Sc3Pt2Ga (Immm)

Sc3Pt2Ga was built from Sc3Pt2Al (Immm) by replacing Al by Ga.

r2SCAN: meta-GGA DFT (VASP), gave the structure
PBEsol: plane-wave DFT (VASP), relaxed for itself
SevenNet-0: machine-learned potential, relaxed for itself

Computing times, on virtual CPUs of a shared AMD EPYC server
Method | k-points | One run
r2SCAN (VASP) | 10×10×10 | not given
r2SCAN (GPAW) | 10×10×10 | 24 min on 8 CPUs
PBEsol (VASP) | 10×10×10 | not given
SCAN+rVV10 (VASP) | 10×10×10 | not given
SevenNet-0 | n/a | under 1 s on 1 CPU
One run is the wall time to compute the 6-atom cell from scratch, at fixed geometry with those k-points, plus any analysis of its bands, orbitals and charges, which differs between methods.

The density of states is a broadened average over interpolated bands, and can be 20% or more from the value at the Fermi level itself. The k-mesh alone can make changes of about 3% in the density of states, so its trend here is hardly resolved.

data_Sc3Pt2Ga
_symmetry_space_group_name_H-M 'Immm'
_symmetry_Int_Tables_number 71
_cell_length_a 3.554
_cell_length_b 4.323
_cell_length_c 14.678
_cell_angle_alpha 90
_cell_angle_beta 90
_cell_angle_gamma 90
loop_
_atom_site_label
_atom_site_fract_x
_atom_site_fract_y
_atom_site_fract_z
Ga1 0 0 0.5
Sc1 0 0 0
Sc2 0 0.5 0.1766
Pt1 0.5 0 0.1386

Property | r2SCAN | PBEsol | SevenNet-0
Formation energy (eV/atom) | −1.145 | −1.043 | −1.076
Volume per atom (Å³) | 18.79 | 18.30 | 19.12
Bulk modulus (GPa) | n/a | n/a | 112
Density of states at E_F (states/eV per atom) | 0.49 | 0.54 | n/a

It has no band gap in r2SCAN.

At 0 K, SevenNet-0 finds no imaginary vibration in a supercell of 48 atoms.